Relaxed structures: Ba2Ge

A uniaxial stress strained Ba2Ge along [100]. Positive strain is tensile. The atoms and the rest of the lattice relaxed, so that the only stress is the imposed one.

Ba2Ge (Pnma), -1% uniaxial strain along [100], relaxed in PBE (GPAW):
{"group": "Pnma", "cell": {"a": 8.485, "b": 5.477, "c": 10.25}, "sites": [["Ba", "4c", 0.019, 0.25, 0.3292], ["Ba", "4c", 0.1464, 0.25, 0.9163], ["Ge", "4c", 0.2482, 0.25, 0.6003]]}

Ba2Ge (Pnma), +1% uniaxial strain along [100], relaxed in PBE (GPAW):
{"group": "Pnma", "cell": {"a": 8.657, "b": 5.452, "c": 10.181}, "sites": [["Ba", "4c", 0.0216, 0.25, 0.3301], ["Ba", "4c", 0.1441, 0.25, 0.9169], ["Ge", "4c", 0.2493, 0.75, 0.1012]]}

Ba2Ge (Pnma), +2% uniaxial strain along [100], relaxed in PBE (GPAW):
{"group": "Pnma", "cell": {"a": 8.743, "b": 5.44, "c": 10.147}, "sites": [["Ba", "4c", 0.0231, 0.25, 0.3306], ["Ba", "4c", 0.1431, 0.25, 0.9173], ["Ge", "4c", 0.2482, 0.75, 0.1016]]}

Ba2Ge (Pnma), +2% uniaxial strain along [100], other dimensions held, relaxed in PBE (GPAW):
{"group": "Pnma", "cell": {"a": 8.743, "b": 5.463, "c": 10.216}, "sites": [["Ba", "4c", 0.0221, 0.25, 0.3313], ["Ba", "4c", 0.1431, 0.25, 0.917], ["Ge", "4c", 0.2489, 0.75, 0.1012]]}
